Crystal record: Pb2CuIn (P4/mmm)

This crystal was derived from Pt2CuIn (P4/mmm) by replacing Pt by Pb.

Method
Structure relaxed by PBEsol in the program VASP. Relaxed separately: the machine-learned potential MACE-MPA-0.

Computing times, on virtual CPUs of a shared server
Method | k-points | One run
PBEsol (VASP) | 9×9×9 | 64 s on 1 CPU
TPSS (VASP) | 9×9×9 | 3.3 min on 2 CPUs
MACE-MPA-0 | n/a | under 1 s on 1 CPU
One run is the wall time to compute the 4-atom cell from scratch, at fixed geometry with those k-points, plus any analysis of its bands, orbitals and charges, which differs between methods.

A machine-learned potential finds that this structure, once disturbed, distorts and gains at least 136 meV per atom. The plasma energy is the unscreened one, from the bands' slopes on the Fermi surface, which was sampled on a fine grid of its own, and not on the k-mesh. It is not the plasmon's energy, which is shifted by transitions between bands. Among metals that have been measured, Drude fits to optical data mostly come within 10% of such values for simple and noble metals. They are up to about 40% lower for transition metals and their compounds, and lower still for strongly correlated ones. The mean over directions is a root mean square. Spin-orbit coupling can matter with Pb: in tests on metals with 5d elements, it lowered the plasma energy by 5% typically and 17% at most. The product ρλ of resistivity and mean free path follows from the Fermi surface alone, which was sampled on a fine grid of its own, and not on the k-mesh. It assumes one mean free path λ for all electrons, and gives neither ρ nor λ by itself. The smaller it is, the less resistivity a thin film's or wire's surfaces add. As a guide to real films it is rough: among metals that have been measured, fits to resistivity against thickness match it for some, and are larger for most, at times tenfold. The mean over directions is a harmonic one. Spin-orbit coupling can matter with Pb: in tests on W and Pt, it raised ρλ by 10 to 25%.

Structure
The crystal is tetragonal (P4/mmm). Its primitive cell in extended XYZ format, in Å:
4
Lattice="4.7409 0 0 0 4.7409 0 0 0 4.2731" pbc="T T T"
Cu 0 0 0
In 2.37 2.37 0
Pb 0 2.37 2.137
Pb 2.37 0 2.137

Properties
Formation energy (eV/atom): PBEsol gives 0.254, MACE-MPA-0 gives 0.243
Volume per atom (Å³): PBEsol gives 24.01, MACE-MPA-0 gives 25.65
Drude plasma energy (mean over directions), in eV: PBEsol gives 8.03
Resistivity times mean free path, ρλ (mean over directions), in 10⁻¹⁶ Ω m²: PBEsol gives 9.48

It has no band gap in PBEsol.

Stability
At 0 K, PBEsol finds it unstable, with imaginary vibration at the zone centre (down to 41i cm⁻¹). In PBEsol it is unstable against its elements.